Triclinic AgAu3In from first principles

This crystal was derived from AgCu3In (P-1) by replacing Cu by Au.

Structure relaxed by PBEsol in the program VASP. Relaxed separately: the machine-learned potential PET-OMat-S.

Computing times, on virtual CPUs of a shared Intel Xeon server
Method | k-points | One run
PBEsol (VASP) | 6×7×5 | 1.7 min on 8 CPUs
r2SCAN (VASP) | 6×7×5 | 5.7 min on 16 CPUs
MS-PBEl (VASP) | 6×7×5 | 5.9 min on 16 CPUs
PET-OMat-S | n/a | under 1 s on 1 CPU
One run is the wall time to compute the 10-atom cell from scratch, at fixed geometry with those k-points, plus any analysis of its bands, orbitals and charges, which differs between methods.

An atom moved by 1.1 Å as the cell relaxed, so its bonds may not be those that it was built with. The cell's proportions changed by 25% as it relaxed. A machine-learned potential finds that this structure, once disturbed, distorts and gains at least 6 meV per atom. The density of states is a broadened average over interpolated bands, and can be 20% or more from the value at the Fermi level itself.

The crystal is triclinic (P-1). Its primitive cell in POSCAR format:
AgAu3In
1.0
5.4329 -0.4716 0.3413
-0.413 5.2311 0.3917
1.8751 2.7785 7.002
Au Ag In
6 2 2
Direct
0 0 0
0.5 0 0
0.2022 0.0613 0.3219
0.7978 0.9387 0.6781
0.9444 0.4846 0.3357
0.0556 0.5154 0.6643
0.2779 0.5393 0.9463
0.7221 0.4607 0.0537
0.3724 0.1611 0.6159
0.6276 0.8389 0.3841

Method | Formation energy (eV/atom) | Volume per atom (Å³) | Bulk modulus (GPa) | Density of states at E_F (states/eV per atom)
PBEsol | −0.064 | 18.76 | n/a | 0.29
PET-OMat-S | −0.087 | 19.99 | 87 | n/a

It has no band gap in PBEsol. With 8×9×7 k-points in place of 6×7×5, PBEsol gives a density of states at E_F of 0.32 states/eV per atom.

At 0 K, PET-OMat-S finds a vibration that is very soft or unstable.